Relaxed structures: Ti3VC2N2

One point defect at a time was put into Ti3VC2N2: N vacancy (next to 5 Ti and 1 V); B interstitial. The perfect cell has 32 atoms. Its lattice was held, and the atoms relaxed.

A neutral N vacancy (next to 5 Ti and 1 V) in Ti3VC2N2 (Cm), 32-atom cell, relaxed in r2SCAN:
31
Lattice="4.9889 -4.4894 0.0092 4.0913 1.4965 5.1129 -0.8976 -5.9859 5.1038" pbc="T T T"
Ti 4.93 -4.422 0.059
C 3.593 -2.987 0.656
V 2.343 -1.535 1.397
N 5.916 -4.504 1.897
N 0.931 -2.974 1.893
Ti 4.539 -5.991 2.52
Ti 4.54 -2.99 2.576
C 3.167 -4.499 3.177
C 3.183 -1.494 3.178
Ti 1.857 -5.915 3.799
Ti 6.802 -4.497 3.844
Ti 1.783 -2.98 3.833
N 5.451 -5.985 4.482
N 0.465 -4.493 4.483
N 5.457 -2.988 4.484
Ti 4.049 -7.475 5.092
Ti 4.103 -4.502 5.107
Ti 4.012 -1.565 5.144
C 2.681 -5.996 5.763
C 7.705 -4.491 5.768
C 2.709 -2.988 5.769
V 1.443 -4.45 6.364
V 6.41 -3.014 6.386
V 6.414 -5.961 6.472
N 5.015 -7.473 7.03
N 5.015 -4.504 7.026
Ti 3.615 -5.976 7.568
Ti 3.659 -3.003 7.677
C 7.255 -5.983 8.293
C 2.281 -4.485 8.286
Ti 5.938 -7.552 8.894

A neutral N vacancy (next to 5 Ti and 1 V) in Ti3VC2N2 (Cm), 32-atom cell, relaxed in PBEsol:
31
Lattice="4.951 -4.4586 0.0077 4.0587 1.4862 5.0758 -0.8923 -5.9448 5.0681" pbc="T T T"
Ti 4.894 -4.394 0.053
C 3.565 -2.967 0.651
V 2.318 -1.519 1.386
N 5.876 -4.472 1.879
N 0.926 -2.956 1.877
Ti 4.512 -5.949 2.506
Ti 4.514 -2.969 2.558
C 3.143 -4.468 3.151
C 3.159 -1.482 3.156
Ti 1.84 -5.878 3.77
Ti 6.748 -4.464 3.816
Ti 1.77 -2.963 3.804
N 5.409 -5.945 4.454
N 0.461 -4.463 4.454
N 5.414 -2.967 4.454
Ti 4.022 -7.425 5.058
Ti 4.07 -4.469 5.072
Ti 3.985 -1.552 5.106
C 2.659 -5.955 5.721
C 7.641 -4.461 5.727
C 2.685 -2.967 5.729
V 1.413 -4.43 6.32
V 6.346 -2.985 6.339
V 6.351 -5.925 6.415
N 4.979 -7.423 6.976
N 4.978 -4.471 6.973
Ti 3.591 -5.935 7.516
Ti 3.635 -2.982 7.624
C 7.198 -5.942 8.23
C 2.261 -4.456 8.225
Ti 5.889 -7.496 8.831

A neutral B interstitial in Ti3VC2N2 (Cm), 32-atom cell, relaxed in r2SCAN:
33
Lattice="4.9889 -4.4894 0.0092 4.0913 1.4965 5.1129 -0.8976 -5.9859 5.1038" pbc="T T T"
C 3.651 -3.036 0.747
V 2.356 -1.526 1.362
N 5.902 -4.567 1.94
N 0.954 -3.027 1.951
Ti 4.566 -6.026 2.588
Ti 4.527 -3.036 2.594
C 3.19 -4.535 3.222
C 3.202 -1.527 3.231
Ti 1.863 -6.074 3.843
Ti 6.824 -4.505 3.817
Ti 1.853 -3.014 3.873
N 5.456 -6.013 4.487
N 0.506 -4.57 4.514
N 5.429 -3.029 4.56
Ti 4.073 -4.529 5.117
Ti 4.052 -1.532 5.148
Ti 4.087 -7.53 5.159
Ti 4.077 1.429 5.159
C 2.775 -6.097 5.761
C 7.727 -4.481 5.767
C 2.618 -3.033 5.889
V 6.334 -5.723 6.266
V 1.378 -4.837 6.273
V 6.46 -3.059 6.479
N 5.03 -4.514 7.037
N 5.192 -7.523 7.073
B 6.739 -7.505 7.27
Ti 3.631 -6.023 7.691
Ti 3.879 -3.057 7.757
C 7.231 -6.129 8.235
C 2.239 -4.46 8.225
Ti 5.835 -7.537 9.233
N 4.545 -6.03 9.634

A neutral B interstitial in Ti3VC2N2 (Cm), 32-atom cell, relaxed in PBEsol:
33
Lattice="4.951 -4.4586 0.0077 4.0587 1.4862 5.0758 -0.8923 -5.9448 5.0681" pbc="T T T"
C 3.619 -3.014 0.745
V 2.324 -1.519 1.349
N 5.855 -4.538 1.923
N 0.957 -3.001 1.93
Ti 4.531 -5.986 2.567
Ti 4.503 -3.015 2.58
C 3.164 -4.504 3.196
C 3.176 -1.516 3.203
Ti 1.843 -6.033 3.813
Ti 6.765 -4.474 3.791
Ti 1.835 -2.996 3.845
N 5.412 -5.973 4.45
N 0.503 -4.536 4.484
N 5.386 -3.011 4.531
Ti 4.063 -7.48 5.119
Ti 4.044 -4.498 5.084
Ti 4.023 -1.521 5.111
Ti 4.05 1.426 5.116
C 2.746 -6.055 5.721
C 7.663 -4.451 5.724
C 2.599 -3.014 5.849
V 6.279 -5.698 6.218
V 1.355 -4.798 6.228
V 6.396 -3.036 6.427
N 5.147 -7.472 7.022
N 4.994 -4.485 6.983
B 6.697 -7.463 7.234
Ti 3.611 -5.98 7.635
Ti 3.858 -3.029 7.699
C 7.177 -6.088 8.176
C 2.221 -4.423 8.165
Ti 5.779 -7.482 9.163
N 4.504 -5.984 9.571
